Relaxed structures: Cd4HgSe2Te3

In Cd4HgSe2Te3, one Te atom in 9 (site 2 of 3) was replaced by As or Bi. All runs used one cell of 30 atoms, in which the atoms and the lattice relaxed.

Cd4HgSe2Te3 (Cm), relaxed in r2SCAN:
{"group": "Cm", "cell": {"a": 7.835, "b": 4.524, "c": 18.625, "beta": 98.09}, "sites": [["Cd", "2a", 0.0018, 0, 0.005], ["Cd", "2a", 0.0983, 0.5, 0.7951], ["Cd", "2a", 0.2999, 0.5, 0.3999], ["Cd", "2a", 0.3967, 0, 0.1901], ["Hg", "2a", 0.2033, 0, 0.6094], ["Se", "2a", 0.0496, 0, 0.1491], ["Se", "2a", 0.2514, 0, 0.7547], ["Te", "2a", 0.1499, 0.5, 0.9494], ["Te", "2a", 0.3512, 0.5, 0.5532], ["Te", "2a", 0.448, 0, 0.3441]]}

Cd4HgSe2Te3 (Cm), relaxed in PBEsol:
{"group": "Cm", "cell": {"a": 7.756, "b": 4.478, "c": 18.491, "beta": 98.08}, "sites": [["Cd", "2a", 0.002, 0, 0.0054], ["Cd", "2a", 0.0984, 0.5, 0.7957], ["Cd", "2a", 0.2999, 0.5, 0.3997], ["Cd", "2a", 0.3965, 0, 0.1895], ["Hg", "2a", 0.2036, 0, 0.61], ["Se", "2a", 0.0497, 0, 0.1492], ["Se", "2a", 0.2513, 0, 0.7546], ["Te", "2a", 0.1499, 0.5, 0.9494], ["Te", "2a", 0.351, 0.5, 0.5527], ["Te", "2a", 0.4478, 0, 0.3438]]}

Cd4HgSe2Te3 (Cm), relaxed in r2SCAN+D3(BJ)-ATM:
{"group": "Cm", "cell": {"a": 7.8, "b": 4.503, "c": 18.538, "beta": 98.09}, "sites": [["Cd", "2a", 0.0018, 0, 0.005], ["Cd", "2a", 0.0982, 0.5, 0.795], ["Cd", "2a", 0.2999, 0.5, 0.3999], ["Cd", "2a", 0.3966, 0, 0.1899], ["Hg", "2a", 0.2033, 0, 0.6095], ["Se", "2a", 0.0497, 0, 0.1492], ["Se", "2a", 0.2515, 0, 0.7549], ["Te", "2a", 0.1498, 0.5, 0.9493], ["Te", "2a", 0.3512, 0.5, 0.5532], ["Te", "2a", 0.4479, 0, 0.344]]}

Cd4HgSe2Te3 (Cm), relaxed in CAM-B3LYP:
{"group": "Cm", "cell": {"a": 7.85, "b": 4.531, "c": 18.668, "beta": 98.08}, "sites": [["Cd", "2a", 0.103, 0.5, 0.809], ["Cd", "2a", 0.2001, 0, 0.6001], ["Cd", "2a", 0.4014, 0, 0.2044], ["Cd", "2a", 0.4985, 0.5, 0.9954], ["Hg", "2a", 0.2973, 0.5, 0.3915], ["Se", "2a", 0.2486, 0.5, 0.2462], ["Se", "2a", 0.4504, 0.5, 0.8512], ["Te", "2a", 0.0517, 0.5, 0.6552], ["Te", "2a", 0.1489, 0, 0.4466], ["Te", "2a", 0.3502, 0, 0.0505]]}

As substituting for Te (site 2 of 3) in Cd4HgSe2Te3 (Cm), 1 in 9, spin-polarized, relaxed in r2SCAN:
30
Lattice="-6.7335 3.8908 -0.0028 -0.0028 7.7768 0.0028 -2.255 -1.3019 -18.4025" pbc="T T T"
Te -2.258 1.292 -17.447
Te -4.506 5.177 -17.446
Te -6.747 9.066 -17.447
Cd -2.26 1.28 -14.599
Cd -4.498 5.182 -14.598
Cd -6.758 9.07 -14.599
Se -6.749 3.882 -13.836
Se -2.261 3.879 -13.832
Se -4.508 7.77 -13.832
Hg -6.951 3.765 -11.136
Hg -2.247 4.148 -11.134
Hg -4.268 7.648 -11.134
Te -4.493 2.591 -10.262
Te -6.739 6.482 -10.262
As -2.248 6.48 -10.079
Cd -2.247 6.481 -7.46
Cd -4.491 2.593 -7.446
Cd -6.736 6.482 -7.446
Te -2.247 1.294 -6.369
Te -4.491 5.185 -6.37
Te -6.74 9.075 -6.369
Cd -2.244 1.297 -3.531
Cd -4.493 5.184 -3.532
Cd -6.735 9.075 -3.531
Se -6.737 3.889 -2.751
Se -2.248 3.889 -2.753
Se -4.492 7.776 -2.753
Cd -6.734 3.891 -0.092
Cd -2.246 3.889 -0.098
Cd -4.491 7.778 -0.098

As substituting for Te (site 2 of 3) in Cd4HgSe2Te3 (Cm), 1 in 9, spin-polarized, relaxed in PBEsol:
30
Lattice="-6.6734 3.8576 -0.0062 -0.0041 7.7081 0.0062 -2.2486 -1.2982 -18.2131" pbc="T T T"
Te -2.252 1.273 -17.268
Te -4.48 5.124 -17.267
Te -6.701 8.979 -17.268
Cd -2.254 1.261 -14.448
Cd -4.47 5.13 -14.447
Cd -6.712 8.983 -14.448
Se -6.703 3.841 -13.695
Se -2.256 3.836 -13.686
Se -4.484 7.694 -13.686
Hg -6.873 3.742 -11.012
Hg -2.233 4.09 -11.006
Hg -4.252 7.586 -11.006
Te -4.46 2.563 -10.15
Te -6.687 6.422 -10.15
As -2.235 6.42 -9.984
Cd -4.456 2.567 -7.365
Cd -6.683 6.423 -7.365
Cd -2.232 6.422 -7.393
Te -2.234 1.275 -6.305
Te -4.455 5.138 -6.309
Te -6.69 8.993 -6.305
Cd -2.226 1.285 -3.498
Cd -4.455 5.139 -3.501
Cd -6.677 8.996 -3.498
Se -6.678 3.855 -2.73
Se -2.231 3.854 -2.729
Se -4.455 7.707 -2.729
Cd -6.672 3.858 -0.097
Cd -2.225 3.856 -0.098
Cd -4.451 7.71 -0.098

As substituting for Te (site 2 of 3) in Cd4HgSe2Te3 (Cm), 1 in 9, spin-polarized, relaxed in r2SCAN+D3(BJ)-ATM:
30
Lattice="-6.7031 3.8732 -0.0031 -0.0027 7.7417 0.0031 -2.2461 -1.2968 -18.3148" pbc="T T T"
Te -2.25 1.285 -17.361
Te -4.487 5.153 -17.36
Te -6.717 9.024 -17.361
Cd -2.251 1.273 -14.527
Cd -4.479 5.157 -14.525
Cd -6.729 9.029 -14.527
Se -6.72 3.863 -13.771
Se -2.253 3.86 -13.767
Se -4.49 7.734 -13.767
Hg -6.921 3.748 -11.081
Hg -2.237 4.13 -11.081
Hg -4.247 7.613 -11.081
Te -4.472 2.579 -10.219
Te -6.709 6.452 -10.219
As -2.238 6.451 -10.023
Cd -4.47 2.581 -7.418
Cd -6.706 6.453 -7.418
Cd -2.237 6.452 -7.416
Te -2.237 1.291 -6.337
Te -4.474 5.16 -6.339
Te -6.707 9.032 -6.337
Cd -2.234 1.292 -3.512
Cd -4.474 5.16 -3.514
Cd -6.704 9.034 -3.512
Se -6.707 3.871 -2.739
Se -2.238 3.873 -2.743
Se -4.471 7.741 -2.743
Cd -6.704 3.873 -0.092
Cd -2.236 3.872 -0.098
Cd -4.471 7.742 -0.098

Bi substituting for Te (site 2 of 3) in Cd4HgSe2Te3 (Cm), 1 in 9, spin-polarized, relaxed in r2SCAN:
30
Lattice="-6.7657 3.9105 -0.0015 -0.0037 7.8145 0.0015 -2.26 -1.3048 -18.6003" pbc="T T T"
Te -2.263 1.297 -17.672
Te -4.518 5.208 -17.656
Te -6.778 9.116 -17.672
Cd -2.269 1.282 -14.825
Cd -4.503 5.217 -14.81
Cd -6.793 9.119 -14.825
Se -6.765 3.911 -14.075
Se -2.265 3.886 -14.062
Se -4.537 7.82 -14.062
Hg -6.879 3.845 -11.397
Hg -2.249 4.047 -11.376
Hg -4.389 7.754 -11.376
Te -4.516 2.612 -10.354
Te -6.766 6.508 -10.354
Bi -2.254 6.515 -10.063
Cd -4.514 2.607 -7.524
Cd -6.769 6.513 -7.524
Cd -2.257 6.514 -7.179
Te -2.259 1.368 -6.366
Te -4.569 5.179 -6.368
Te -6.715 9.085 -6.366
Cd -2.256 1.331 -3.521
Cd -4.533 5.199 -3.523
Cd -6.745 9.106 -3.521
Se -6.783 3.9 -2.765
Se -2.258 3.928 -2.758
Se -4.497 7.806 -2.758
Cd -6.771 3.907 -0.107
Cd -2.257 3.914 -0.098
Cd -4.509 7.813 -0.098

Bi substituting for Te (site 2 of 3) in Cd4HgSe2Te3 (Cm), 1 in 9, spin-polarized, relaxed in PBEsol:
30
Lattice="-6.7011 3.8725 -0.0031 -0.0032 7.7396 0.0031 -2.2455 -1.2964 -18.441" pbc="T T T"
Te -2.249 1.28 -17.521
Te -4.482 5.154 -17.505
Te -6.72 9.024 -17.521
Cd -2.253 1.266 -14.705
Cd -4.466 5.163 -14.692
Cd -6.735 9.028 -14.705
Se -6.707 3.869 -13.954
Se -2.25 3.845 -13.941
Se -4.5 7.741 -13.941
Hg -6.793 3.819 -11.308
Hg -2.234 3.982 -11.29
Hg -4.373 7.686 -11.29
Te -4.475 2.582 -10.251
Te -6.706 6.446 -10.251
Bi -2.236 6.451 -9.982
Cd -4.472 2.58 -7.444
Cd -6.706 6.449 -7.444
Cd -2.236 6.451 -7.13
Te -2.239 1.35 -6.307
Te -4.524 5.13 -6.311
Te -6.655 8.998 -6.307
Cd -2.235 1.316 -3.483
Cd -4.489 5.15 -3.486
Cd -6.682 9.018 -3.483
Se -6.719 3.862 -2.745
Se -2.237 3.889 -2.736
Se -4.455 7.73 -2.736
Cd -6.706 3.87 -0.113
Cd -2.236 3.876 -0.102
Cd -4.466 7.738 -0.102

Bi substituting for Te (site 2 of 3) in Cd4HgSe2Te3 (Cm), 1 in 9, spin-polarized, relaxed in r2SCAN+D3(BJ)-ATM:
30
Lattice="-6.7334 3.892 -0.0015 -0.0039 7.7773 0.0015 -2.2492 -1.2986 -18.512" pbc="T T T"
Te -2.253 1.291 -17.587
Te -4.497 5.183 -17.568
Te -6.746 9.073 -17.587
Cd -2.258 1.276 -14.753
Cd -6.762 9.076 -14.753
Cd -4.48 5.193 -14.735
Se -6.733 3.892 -14.013
Se -2.254 3.867 -13.996
Se -4.516 7.784 -13.996
Hg -6.855 3.822 -11.347
Hg -2.236 4.036 -11.322
Hg -4.36 7.715 -11.322
Te -4.494 2.601 -10.315
Te -6.732 6.477 -10.315
Bi -2.243 6.484 -9.993
Cd -4.493 2.594 -7.501
Cd -6.737 6.481 -7.501
Cd -2.246 6.483 -7.12
Te -2.249 1.369 -6.335
Te -4.554 5.15 -6.336
Te -6.676 9.037 -6.335
Cd -2.246 1.327 -3.503
Cd -4.514 5.173 -3.504
Cd -6.711 9.061 -3.503
Se -6.754 3.88 -2.755
Se -2.247 3.911 -2.747
Se -4.474 7.767 -2.747
Cd -6.74 3.888 -0.108
Cd -2.247 3.896 -0.099
Cd -4.487 7.776 -0.099
